Relaxed structures: Sr2B2S5

In Sr2B2S5, one Sr atom in 8 (8-fold site) was replaced by K, Ag or Ba. All runs used one cell of 36 atoms, in which the atoms and the lattice relaxed.

K substituting for Sr (8-fold site) in Sr2B2S5 (P1), 1 in 8, spin-polarized, relaxed in HSE06:
36
Lattice="8.103 -5.7406 0.1416 -7.1337 -2.9532 -7.1585 -0.3085 8.3018 -7.3821" pbc="T T T"
S 1.463 0.225 -11.461
Sr -5.641 3.004 -11.288
Sr 0.014 3.2 -11.326
B 0.26 -0.447 -10.267
S -0.352 -2.106 -10.237
B -2.365 5.264 -10.206
B -5.823 -0.399 -10.07
S -2.879 3.551 -10.005
S -0.021 0.943 -9.056
S -5.912 0.985 -8.85
S 5.576 0.91 -8.843
B -1.176 0.838 -7.569
K -1.139 -2.962 -7.309
S -2.584 -0.205 -7.311
B 4.57 0.801 -7.298
Sr 7.652 2.543 -7.27
Sr 2.031 2.565 -7.258
Sr -3.685 2.667 -7.226
B 1.262 -4.891 -7.099
S 0.875 5.382 -7.081
S 3.217 -0.319 -6.954
S -0.114 -5.983 -6.774
S -0.764 2.155 -6.414
S -4.372 -3.267 -6.18
S 4.94 2.172 -6.202
S 1.789 -3.613 -5.971
S 2.313 3.096 -4.308
S -1.107 -2.463 -4.22
Sr -2.025 0.45 -4.215
S 4.816 -2.48 -4.085
Sr 3.764 0.449 -4.015
S 0.741 0.86 -2.769
B 3.782 -3.064 -2.735
S 3.237 -4.758 -2.574
S 3.568 -1.635 -1.55
B 2.473 -1.755 -0.077

K substituting for Sr (8-fold site) in Sr2B2S5 (P1), 1 in 8, spin-polarized, relaxed in PBEsol:
36
Lattice="7.9381 -5.7284 0.0123 -6.7998 -2.8344 -6.9413 -0.2602 8.18 -7.2795" pbc="T T T"
S 1.488 0.258 -11.294
S -4.408 0.272 -11.224
Sr 0.117 3.041 -11.193
Sr -5.424 3.095 -11.106
B 0.331 -0.406 -10.07
S -0.249 -2.085 -10.028
B -2.123 5.206 -10.026
B -5.446 -0.29 -9.859
S -2.661 3.498 -9.859
S 0.049 0.968 -8.833
S -2.359 6.604 -8.831
S 2.283 -4.619 -8.658
B 4.548 0.751 -7.281
B -1.085 0.854 -7.34
Sr 7.662 2.45 -7.271
Sr 2.099 2.552 -7.197
B 1.342 -4.818 -7.053
K -0.97 -2.847 -7.141
S -2.504 -0.184 -7.084
Sr -3.502 2.692 -7.107
S 0.866 5.265 -7.106
S 3.167 -0.353 -6.978
S -0.036 -5.922 -6.782
S 4.946 2.095 -6.163
S -0.644 2.169 -6.188
S -3.958 -3.263 -5.977
S 1.88 -3.586 -5.874
S 4.834 -2.487 -4.157
S -0.84 -2.395 -4.095
Sr -1.958 0.426 -4.068
Sr 3.668 0.383 -4.028
B 3.788 -3.087 -2.813
S 0.826 0.835 -2.758
S 3.26 -4.788 -2.635
S 3.553 -1.659 -1.652
B 2.483 -1.786 -0.148

K substituting for Sr (8-fold site) in Sr2B2S5 (P1), 1 in 8, spin-polarized, relaxed in r2SCAN:
36
Lattice="8.0643 -5.8062 0.0463 -6.9166 -2.8437 -7.006 -0.278 8.3152 -7.3784" pbc="T T T"
S 1.589 0.284 -11.383
S -4.537 0.277 -11.316
Sr 0.122 3.187 -11.293
Sr -5.482 3.123 -11.183
B 0.384 -0.387 -10.193
S -0.201 -2.058 -10.141
B -2.21 5.318 -10.146
B -5.578 -0.268 -9.945
S -2.713 3.601 -9.939
S 0.044 1.006 -8.994
S 5.602 0.912 -8.905
S 2.283 -4.675 -8.706
B -1.105 0.87 -7.493
Sr 7.699 2.515 -7.354
S -2.522 -0.17 -7.273
B 4.6 0.78 -7.346
Sr 2.107 2.593 -7.258
K -0.956 -2.86 -7.216
Sr -3.563 2.745 -7.162
S 0.882 5.381 -7.171
B 1.363 -4.861 -7.083
S 3.232 -0.337 -7.031
S -0.026 -5.952 -6.802
S -0.667 2.161 -6.315
S 4.997 2.124 -6.225
S -4.103 -3.239 -6.038
S 1.921 -3.633 -5.912
S 4.904 -2.501 -4.116
S -0.938 -2.425 -4.138
Sr -1.986 0.457 -4.134
Sr 3.75 0.422 -4.037
B 3.85 -3.088 -2.777
S 0.808 0.867 -2.775
S 3.318 -4.785 -2.587
S 3.578 -1.649 -1.613
B 2.487 -1.786 -0.131

Ag substituting for Sr (8-fold site) in Sr2B2S5 (P1), 1 in 8, spin-polarized, relaxed in HSE06:
36
Lattice="7.3717 -5.8592 -0.0808 -6.4431 -3.2352 -7.4364 -0.2145 8.297 -7.4162" pbc="T T T"
Sr -0.082 2.943 -11.918
S 1.248 -0.157 -11.821
S -4.16 -0.095 -11.807
Sr -4.993 2.876 -11.606
B -5.165 -0.65 -10.437
B 0.236 -0.582 -10.41
B -1.953 5.212 -10.216
S -0.36 -2.256 -10.139
S -2.523 3.499 -10.055
S 1.891 -5.103 -9.353
S 0.012 0.839 -9.258
S -2.092 6.552 -8.951
Ag -1.327 -2.73 -7.892
B 0.82 -5.255 -7.843
B -1.008 0.643 -7.739
B -3.701 -5.171 -7.644
Sr 3.761 -3.272 -7.517
B 4.308 0.513 -7.473
Sr -6.168 -3.288 -7.417
S -2.331 -0.51 -7.371
Sr 2.02 2.542 -7.414
S -0.128 -6.616 -7.252
S 2.845 -0.476 -7.191
S 1.118 5.372 -7.129
S 0.879 -3.695 -6.916
S -3.16 -3.853 -6.547
S -0.735 1.959 -6.545
S 4.825 1.748 -6.28
S 4.189 -2.736 -4.594
S -0.795 -2.522 -4.193
Sr 3.388 0.206 -4.21
Sr -1.861 0.285 -4.238
B 3.4 -3.261 -3.073
S 2.8 -4.937 -2.845
S 0.765 0.871 -2.799
S 3.588 -1.899 -1.833

Ag substituting for Sr (8-fold site) in Sr2B2S5 (P1), 1 in 8, spin-polarized, relaxed in PBEsol:
36
Lattice="7.1616 -5.8626 -0.1684 -6.0703 -3.112 -7.2297 -0.1877 8.2156 -7.3238" pbc="T T T"
Sr -0.065 2.886 -11.78
S 1.434 -0.07 -11.658
S -3.753 0.021 -11.58
Sr -4.795 2.902 -11.371
B 0.401 -0.51 -10.258
B -4.796 -0.544 -10.236
B -1.759 5.227 -10.059
S -0.168 -2.195 -9.971
S -2.339 3.518 -9.878
S 1.964 -5.009 -9.255
S 0.097 0.912 -9.125
S 5.189 0.718 -8.987
B 0.886 -5.207 -7.752
Ag -1.135 -2.663 -7.75
B -0.887 0.66 -7.58
Sr 3.787 -3.258 -7.462
B -3.407 -5.081 -7.443
B 4.258 0.46 -7.407
Sr 2.106 2.528 -7.362
S -0.075 -6.586 -7.205
Sr -5.712 -3.123 -7.22
S -2.223 -0.493 -7.239
S 2.779 -0.516 -7.156
S 1.041 5.275 -7.087
S 0.96 -3.672 -6.78
S -0.563 1.935 -6.352
S -2.821 -3.814 -6.297
S 4.836 1.629 -6.17
S 4.207 -2.702 -4.588
Sr 3.279 0.15 -4.204
Sr -1.817 0.261 -4.161
S -0.576 -2.447 -4.103
B 3.366 -3.223 -3.092
S 2.747 -4.894 -2.866
S 0.767 0.854 -2.788
S 3.503 -1.862 -1.842

Ag substituting for Sr (8-fold site) in Sr2B2S5 (P1), 1 in 8, spin-polarized, relaxed in r2SCAN:
36
Lattice="7.2716 -5.9774 -0.1651 -6.1385 -3.1364 -7.3001 -0.2262 8.339 -7.39" pbc="T T T"
Sr -0.078 2.933 -11.866
S 1.454 -0.098 -11.735
S -3.792 0.041 -11.657
Sr -4.853 2.961 -11.479
B -4.847 -0.518 -10.318
B 0.403 -0.529 -10.346
S -0.162 -2.215 -10.053
B -1.797 5.322 -10.146
S -2.378 3.612 -9.956
S 1.993 -5.096 -9.341
S 0.064 0.899 -9.226
S 5.211 0.709 -9.085
B 0.92 -5.298 -7.828
Ag -1.121 -2.698 -7.794
B -0.923 0.652 -7.676
B -3.458 -5.145 -7.527
Sr 3.839 -3.299 -7.513
B 4.28 0.453 -7.498
Sr 2.1 2.571 -7.42
S -0.032 -6.682 -7.281
Sr -5.795 -3.149 -7.284
S -2.251 -0.509 -7.329
S 2.807 -0.529 -7.244
S 1.024 5.353 -7.167
S 0.993 -3.768 -6.846
S -0.599 1.93 -6.451
S -2.867 -3.887 -6.373
S 4.858 1.616 -6.259
S 4.286 -2.756 -4.597
Sr 3.319 0.14 -4.237
Sr -1.827 0.268 -4.191
S -0.551 -2.478 -4.107
B 3.424 -3.272 -3.109
S 2.813 -4.946 -2.881
S 0.79 0.902 -2.798
S 3.512 -1.898 -1.863

Ba substituting for Sr (8-fold site) in Sr2B2S5 (P1), 1 in 8, relaxed in HSE06:
36
Lattice="8.0188 -5.6953 0.0198 -7.0939 -3.1192 -7.3023 -0.2358 8.1786 -7.3535" pbc="T T T"
S -4.731 -0.002 -11.648
S 1.09 0.009 -11.647
Sr -5.619 2.932 -11.51
Sr 0.138 2.892 -11.452
B 0.063 -0.574 -10.301
S -0.544 -2.259 -10.237
B -5.688 -0.565 -10.236
B -2.223 5.085 -10.245
S -2.815 3.398 -10.11
S -5.75 0.806 -8.986
S -0.027 0.764 -9.005
S -2.346 6.463 -9.006
B -1.119 0.731 -7.504
B 4.599 0.704 -7.481
B 1.281 -5.016 -7.405
Ba -1.312 -3.144 -7.342
Sr 7.762 2.442 -7.318
Sr 2.057 2.505 -7.327
Sr -3.629 2.565 -7.316
S 3.216 -0.385 -7.157
S -2.541 -0.301 -7.179
S 0.931 5.258 -7.186
S -0.105 -6.097 -7.076
S -4.205 -3.572 -6.368
S -0.707 2.075 -6.388
S 4.969 2.069 -6.378
S 1.693 -3.69 -6.271
S 4.71 -2.551 -4.306
S -0.968 -2.521 -4.255
Sr -1.955 0.41 -4.173
Sr 3.721 0.38 -4.19
B 3.716 -3.128 -2.924
S 0.824 0.866 -2.767
S 3.174 -4.827 -2.745
S 3.568 -1.735 -1.707
B 2.532 -1.817 -0.174

Ba substituting for Sr (8-fold site) in Sr2B2S5 (P1), 1 in 8, relaxed in PBEsol:
36
Lattice="7.8763 -5.688 -0.0419 -6.8168 -2.9803 -7.0968 -0.2194 8.1061 -7.2784" pbc="T T T"
S 1.25 0.088 -11.49
S -4.44 0.123 -11.424
Sr 0.177 2.89 -11.285
Sr -5.421 2.985 -11.277
B 0.196 -0.513 -10.168
S -0.393 -2.208 -10.116
B -2.082 5.091 -10.107
B -5.419 -0.445 -10.026
S -2.643 3.39 -9.96
S 0.048 0.82 -8.874
S -2.269 6.474 -8.884
S -5.543 0.932 -8.786
B 4.544 0.683 -7.409
B -1.04 0.755 -7.364
B 1.36 -4.929 -7.257
Sr 2.094 2.501 -7.263
Sr -0.206 8.077 -7.27
Ba -1.118 -3.018 -7.223
Sr -3.455 2.611 -7.184
S 3.147 -0.407 -7.121
S -2.479 -0.271 -7.074
S 0.886 5.191 -7.137
S -0.044 -6.005 -6.968
S 4.935 2.022 -6.277
S -0.603 2.072 -6.222
S 1.798 -3.635 -6.092
S -3.941 -3.457 -6.13
S 4.719 -2.509 -4.286
S -0.827 -2.432 -4.177
Sr 3.614 0.34 -4.168
Sr -1.921 0.42 -4.082
B 3.704 -3.094 -2.919
S 0.841 0.836 -2.753
S 3.184 -4.801 -2.732
S 3.5 -1.695 -1.719
B 2.486 -1.813 -0.168

Ba substituting for Sr (8-fold site) in Sr2B2S5 (P1), 1 in 8, relaxed in r2SCAN:
36
Lattice="7.9964 -5.7633 -0.0439 -6.9182 -3.0182 -7.1697 -0.2277 8.2046 -7.3464" pbc="T T T"
S 1.266 0.071 -11.577
S -4.503 0.11 -11.512
Sr 0.196 2.92 -11.387
Sr -5.491 3.018 -11.382
B 0.201 -0.519 -10.258
S -0.391 -2.211 -10.193
B -2.113 5.154 -10.192
B -5.499 -0.449 -10.119
S -2.681 3.457 -10.041
S 0.034 0.823 -8.967
S -2.322 6.543 -8.973
S -5.649 0.936 -8.886
B 4.606 0.685 -7.498
B -1.062 0.763 -7.456
B 1.375 -4.998 -7.352
Ba -1.15 -3.059 -7.28
Sr 2.111 2.531 -7.32
Sr -0.228 8.178 -7.33
S 3.213 -0.407 -7.207
S -2.501 -0.262 -7.172
Sr -3.519 2.644 -7.244
S 0.906 5.26 -7.23
S -0.027 -6.076 -7.065
S 4.996 2.024 -6.367
S -0.623 2.075 -6.308
S 1.821 -3.714 -6.181
S -4.02 -3.524 -6.224
S 4.794 -2.558 -4.3
S -0.832 -2.476 -4.187
Sr 3.688 0.343 -4.199
Sr -1.933 0.426 -4.112
B 3.765 -3.134 -2.937
S 0.86 0.872 -2.766
S 3.241 -4.839 -2.741
S 3.536 -1.73 -1.742
B 2.512 -1.841 -0.191
